Relaxed structures: PtSSe

In a sheet of PtSSe, one Se atom in 12 (site 3 of 4) was replaced by P, Te or I. All runs used one cell of 36 atoms, in which the atoms and the in-plane lattice relaxed.

A sheet of PtSSe, relaxed in r2SCAN:
36
Lattice="10.8477 0 0 0 12.5288 0 0 0 15.875" pbc="T T F"
Se 0 10.439 6.499
Se 3.616 10.439 6.499
Se 7.232 10.439 6.499
Se 0 4.167 6.64
Se 3.616 4.167 6.64
Se 7.232 4.167 6.64
S 1.808 7.309 6.663
S 5.424 7.309 6.663
S 9.04 7.309 6.663
S 1.808 1.058 6.783
S 5.424 1.058 6.783
S 9.04 1.058 6.783
Pt 0 6.327 7.913
Pt 3.616 6.327 7.913
Pt 7.232 6.327 7.913
Pt 1.808 9.379 7.855
Pt 5.424 9.379 7.855
Pt 9.04 9.379 7.855
Pt 0 12.507 7.931
Pt 3.616 12.507 7.931
Pt 7.232 12.507 7.931
Pt 1.808 3.109 8.008
Pt 5.424 3.109 8.008
Pt 9.04 3.109 8.008
S 0 8.4 9.109
S 3.616 8.4 9.109
S 7.232 8.4 9.109
S 1.808 11.426 9.078
S 5.424 11.426 9.078
S 9.04 11.426 9.078
Se 1.808 5.274 9.272
Se 5.424 5.274 9.272
Se 9.04 5.274 9.272
Se 0 2.041 9.371
Se 3.616 2.041 9.371
Se 7.232 2.041 9.371

A sheet of PtSSe, relaxed in PBEsol:
36
Lattice="10.8355 0 0 0 12.5197 0 0 0 15.875" pbc="T T F"
Se 0 10.433 6.517
Se 3.612 10.433 6.517
Se 7.224 10.433 6.517
Se 0 4.165 6.662
Se 3.612 4.165 6.662
Se 7.224 4.165 6.662
S 1.806 7.303 6.686
S 5.418 7.303 6.686
S 9.03 7.303 6.686
S 1.806 1.058 6.809
S 5.418 1.058 6.809
S 9.03 1.058 6.809
Pt 0 6.325 7.912
Pt 3.612 6.325 7.912
Pt 7.224 6.325 7.912
Pt 1.806 9.371 7.854
Pt 5.418 9.371 7.854
Pt 9.03 9.371 7.854
Pt 0 12.498 7.931
Pt 3.612 12.498 7.931
Pt 7.224 12.498 7.931
Pt 1.806 3.106 8.011
Pt 5.418 3.106 8.011
Pt 9.03 3.106 8.011
S 0 8.395 9.084
S 3.612 8.395 9.084
S 7.224 8.395 9.084
S 1.806 11.417 9.051
S 5.418 11.417 9.051
S 9.03 11.417 9.051
Se 1.806 5.269 9.252
Se 5.418 5.269 9.252
Se 9.03 5.269 9.252
Se 0 2.038 9.354
Se 3.612 2.038 9.354
Se 7.224 2.038 9.354

P substituting for Se (site 3 of 4) in a sheet of PtSSe, 1 in 12, relaxed in r2SCAN:
36
Lattice="10.8614 0 0 0 12.5437 0 0 0 15.875" pbc="T T F"
Se 3.627 10.448 6.514
Se 10.855 10.448 6.514
Se 7.241 10.465 6.524
Se 3.627 4.168 6.646
Se 10.855 4.168 6.646
S 5.489 7.35 6.643
S 8.992 7.35 6.643
Se 7.241 4.174 6.66
S 1.81 7.325 6.665
S 1.81 0.998 6.757
S 5.432 1.057 6.802
S 9.05 1.057 6.802
Pt 0.013 6.33 7.923
Pt 3.607 6.33 7.923
Pt 7.241 6.338 7.929
Pt 1.81 9.393 7.863
Pt 5.436 9.393 7.87
Pt 9.046 9.393 7.87
Pt 0 12.516 7.943
Pt 3.621 12.516 7.943
Pt 1.81 3.125 8.019
Pt 5.432 3.111 8.024
Pt 9.05 3.111 8.024
Pt 7.241 12.525 7.955
P 1.81 5.267 8.933
S 3.623 8.405 9.111
S 7.241 8.411 9.124
S 10.859 8.405 9.111
S 1.81 11.435 9.085
S 5.429 11.443 9.101
S 9.053 11.443 9.101
Se 5.425 5.283 9.282
Se 9.057 5.283 9.282
Se 0.007 2.041 9.376
Se 3.614 2.041 9.376
Se 7.241 2.053 9.389

P substituting for Se (site 3 of 4) in a sheet of PtSSe, 1 in 12, relaxed in PBEsol:
36
Lattice="10.8523 0 0 0 12.5355 0 0 0 15.875" pbc="T T F"
Se 3.623 10.443 6.532
Se 10.847 10.443 6.532
Se 7.235 10.458 6.541
Se 3.625 4.165 6.669
Se 7.235 4.172 6.684
Se 10.845 4.165 6.669
S 1.809 7.32 6.687
S 5.482 7.343 6.667
S 8.987 7.343 6.667
S 1.809 1 6.787
S 5.427 1.057 6.83
S 9.042 1.057 6.83
Pt 0.008 6.331 7.916
Pt 3.609 6.331 7.916
Pt 7.235 6.335 7.929
Pt 1.809 9.386 7.862
Pt 5.431 9.387 7.869
Pt 9.039 9.387 7.869
Pt -0.001 12.508 7.945
Pt 3.618 12.508 7.945
Pt 1.809 3.116 8.018
Pt 5.428 3.108 8.028
Pt 9.042 3.108 8.028
Pt 7.235 12.516 7.955
P 1.809 5.264 8.909
S 3.621 8.401 9.084
S 7.235 8.406 9.099
S 10.849 8.401 9.084
S 1.809 11.427 9.06
S 5.425 11.435 9.074
S 9.045 11.435 9.074
Se 5.422 5.28 9.26
Se 9.048 5.28 9.26
Se 0.007 2.038 9.358
Se 3.611 2.038 9.358
Se 7.235 2.05 9.372

Te substituting for Se (site 3 of 4) in a sheet of PtSSe, 1 in 12, relaxed in r2SCAN:
36
Lattice="10.8792 0 0 0 12.565 0 0 0 15.875" pbc="T T F"
Se 0.005 10.463 6.48
Se 3.621 10.463 6.48
Se 7.253 10.48 6.467
Se 7.253 4.174 6.645
S 5.453 7.339 6.629
S 9.053 7.339 6.629
Se 0.017 4.186 6.692
Se 3.609 4.186 6.692
S 1.813 7.313 6.705
S 1.813 1.044 6.759
S 5.438 1.069 6.774
S 9.068 1.069 6.774
Pt 1.813 9.408 7.848
Pt 5.445 9.413 7.824
Pt 9.06 9.413 7.824
Pt 7.253 6.35 7.893
Pt 3.651 6.364 7.942
Pt 10.854 6.364 7.942
Pt 3.63 12.535 7.91
Pt 7.253 12.546 7.908
Pt 10.876 12.535 7.91
Pt 1.813 3.081 8.049
Pt 5.441 3.115 8.016
Pt 9.064 3.115 8.016
S 5.445 11.458 9.048
S 9.06 11.458 9.048
S 7.253 8.433 9.074
S 3.648 8.455 9.098
S 10.858 8.455 9.098
S 1.813 11.46 9.052
Se 5.47 5.293 9.273
Se 9.036 5.293 9.273
Se 3.643 2.009 9.372
Se 7.253 2.036 9.361
Se 10.862 2.009 9.372
Te 1.813 5.294 9.491

Te substituting for Se (site 3 of 4) in a sheet of PtSSe, 1 in 12, relaxed in PBEsol:
36
Lattice="10.8645 0 0 0 12.5547 0 0 0 15.875" pbc="T T F"
Se 0.006 10.456 6.498
Se 3.616 10.456 6.498
Se 7.243 10.472 6.485
Se 0.018 4.184 6.714
Se 3.603 4.184 6.714
Se 7.243 4.171 6.668
S 1.811 7.306 6.726
S 5.444 7.332 6.652
S 9.042 7.332 6.652
S 1.811 1.045 6.785
S 5.43 1.068 6.801
S 9.056 1.068 6.801
Pt 1.811 9.399 7.847
Pt 5.438 9.404 7.823
Pt 9.048 9.404 7.823
Pt 7.243 6.346 7.892
Pt 3.647 6.362 7.938
Pt 10.839 6.362 7.938
Pt 3.625 12.524 7.91
Pt 7.243 12.535 7.908
Pt 10.861 12.524 7.91
Pt 1.811 3.076 8.05
Pt 5.433 3.112 8.018
Pt 9.053 3.112 8.018
S 7.243 8.427 9.049
S 5.437 11.448 9.022
S 9.048 11.448 9.022
S 1.811 11.45 9.025
S 3.641 8.448 9.073
S 10.845 8.448 9.073
Se 7.243 2.033 9.343
Se 5.461 5.287 9.253
Se 9.025 5.287 9.253
Se 3.639 2.008 9.355
Se 10.847 2.008 9.355
Te 1.811 5.289 9.472

I substituting for Se (site 3 of 4) in a sheet of PtSSe, 1 in 12, relaxed in r2SCAN:
36
Lattice="10.8682 0 0 0 12.5466 0 0 0 15.875" pbc="T T F"
Se 7.246 10.453 6.444
Se 0.007 10.454 6.454
Se 3.615 10.454 6.454
Se 7.246 4.165 6.645
S 5.46 7.326 6.619
S 9.031 7.326 6.619
Se 0.03 4.172 6.699
Se 3.593 4.172 6.699
S 1.811 7.303 6.68
S 1.811 1.112 6.794
S 5.435 1.075 6.766
S 9.056 1.075 6.766
Pt 1.811 9.399 7.826
Pt 5.438 9.396 7.803
Pt 9.053 9.396 7.803
Pt 7.246 6.341 7.886
Pt 3.637 6.359 7.924
Pt 10.854 6.359 7.924
Pt 3.625 12.524 7.897
Pt 7.246 12.528 7.896
Pt 10.866 12.524 7.897
Pt 5.435 3.113 8.018
Pt 9.056 3.113 8.018
Pt 1.811 3.062 8.087
S 1.811 11.446 9.041
S 5.433 11.435 9.023
S 9.058 11.435 9.023
S 3.637 8.441 9.074
S 7.246 8.427 9.063
S 10.854 8.441 9.074
Se 5.461 5.297 9.266
Se 9.03 5.297 9.266
Se 3.658 1.997 9.393
Se 7.246 2.035 9.367
Se 10.833 1.997 9.393
I 1.811 5.209 9.766

I substituting for Se (site 3 of 4) in a sheet of PtSSe, 1 in 12, relaxed in PBEsol:
36
Lattice="10.852 0 0 0 12.5366 0 0 0 15.875" pbc="T T F"
Se 0.006 10.446 6.473
Se 3.611 10.446 6.473
Se 7.235 10.442 6.465
Se 0.03 4.17 6.717
Se 3.588 4.17 6.717
Se 7.235 4.164 6.668
S 1.809 7.297 6.7
S 5.447 7.315 6.651
S 9.023 7.315 6.651
S 1.809 1.109 6.817
S 5.426 1.076 6.79
S 9.043 1.076 6.79
Pt 1.809 9.391 7.826
Pt 5.429 9.387 7.807
Pt 9.04 9.387 7.807
Pt 7.235 6.337 7.891
Pt 3.629 6.354 7.927
Pt 10.84 6.354 7.927
Pt 3.619 12.515 7.894
Pt 7.235 12.518 7.894
Pt 10.851 12.515 7.894
Pt 5.427 3.109 8.019
Pt 9.043 3.109 8.019
Pt 1.809 3.061 8.087
S 7.235 8.42 9.044
S 1.809 11.438 9.014
S 5.425 11.428 8.997
S 9.044 11.428 8.997
S 3.628 8.435 9.053
S 10.841 8.435 9.053
Se 7.235 2.032 9.348
Se 5.449 5.288 9.25
Se 9.021 5.288 9.25
Se 3.652 1.998 9.375
Se 10.817 1.998 9.375
I 1.809 5.211 9.705
